Relaxed structures: Y2AuZn

One point defect at a time was put into Y2AuZn: Y-on-Zn antisite; Au-on-Zn antisite; Au vacancy. The perfect cell has 32 atoms. Its lattice was held, and the atoms relaxed.

A neutral Y-on-Zn antisite in Y2AuZn (P4/mmm), 32-atom cell, relaxed in r2SCAN:
{"group": "I4/mmm", "cell": {"a": 10.156, "c": 14.115}, "sites": [["Au", "4d", 0, 0.5, 0.25], ["Au", "4e", 0, 0, 0.2647], ["Au", "8f", 0.25, 0.25, 0.25], ["Y", "2b", 0, 0, 0.5], ["Y", "16n", 0, 0.2446, 0.1214], ["Y", "16n", 0, 0.2636, 0.3694], ["Zn", "2a", 0, 0, 0], ["Zn", "4c", 0, 0.5, 0], ["Zn", "8h", 0.2368, 0.2368, 0.5]]}

A neutral Y-on-Zn antisite in Y2AuZn (P4/mmm), 32-atom cell, relaxed in PBEsol:
{"group": "I4/mmm", "cell": {"a": 10.049, "c": 13.944}, "sites": [["Au", "4d", 0, 0.5, 0.25], ["Au", "4e", 0, 0, 0.2597], ["Au", "8f", 0.25, 0.25, 0.25], ["Y", "2b", 0, 0, 0.5], ["Y", "16n", 0, 0.2459, 0.1212], ["Y", "16n", 0, 0.2616, 0.3704], ["Zn", "2a", 0, 0, 0], ["Zn", "4c", 0, 0.5, 0], ["Zn", "8h", 0.2399, 0.2399, 0.5]]}

A neutral Au-on-Zn antisite in Y2AuZn (P4/mmm), 32-atom cell, relaxed in r2SCAN:
{"group": "I4/mmm", "cell": {"a": 10.156, "c": 14.115}, "sites": [["Au", "2b", 0, 0, 0.5], ["Au", "4d", 0, 0.5, 0.25], ["Au", "4e", 0, 0, 0.2442], ["Au", "8f", 0.25, 0.25, 0.25], ["Y", "16n", 0, 0.2494, 0.3751], ["Y", "16n", 0, 0.2506, 0.1247], ["Zn", "2a", 0, 0, 0], ["Zn", "4c", 0, 0.5, 0], ["Zn", "8h", 0.2468, 0.2468, 0]]}

A neutral Au-on-Zn antisite in Y2AuZn (P4/mmm), 32-atom cell, relaxed in PBEsol:
{"group": "I4/mmm", "cell": {"a": 10.049, "c": 13.944}, "sites": [["Au", "2b", 0, 0, 0.5], ["Au", "4d", 0, 0.5, 0.25], ["Au", "4e", 0, 0, 0.2446], ["Au", "8f", 0.25, 0.25, 0.25], ["Y", "16n", 0, 0.2497, 0.3752], ["Y", "16n", 0, 0.2505, 0.1239], ["Zn", "2a", 0, 0, 0], ["Zn", "4c", 0, 0.5, 0], ["Zn", "8h", 0.2465, 0.2465, 0]]}

A neutral Au vacancy in Y2AuZn (P4/mmm), 32-atom cell, relaxed in r2SCAN:
{"group": "I4/mmm", "cell": {"a": 10.156, "c": 14.115}, "sites": [["Au", "2b", 0, 0, 0.5], ["Au", "4c", 0, 0.5, 0], ["Au", "8h", 0.2464, 0.2464, 0], ["Y", "16n", 0, 0.2489, 0.1251], ["Y", "16n", 0, 0.2501, 0.3748], ["Zn", "4d", 0, 0.5, 0.25], ["Zn", "4e", 0, 0, 0.247], ["Zn", "8f", 0.25, 0.25, 0.25]]}

A neutral Au vacancy in Y2AuZn (P4/mmm), 32-atom cell, relaxed in PBEsol:
{"group": "I4/mmm", "cell": {"a": 10.049, "c": 13.944}, "sites": [["Au", "2b", 0, 0, 0.5], ["Au", "4c", 0, 0.5, 0], ["Au", "8h", 0.2478, 0.2478, 0], ["Y", "16n", 0, 0.248, 0.125], ["Y", "16n", 0, 0.2505, 0.3742], ["Zn", "4d", 0, 0.5, 0.25], ["Zn", "4e", 0, 0, 0.2483], ["Zn", "8f", 0.25, 0.25, 0.25]]}
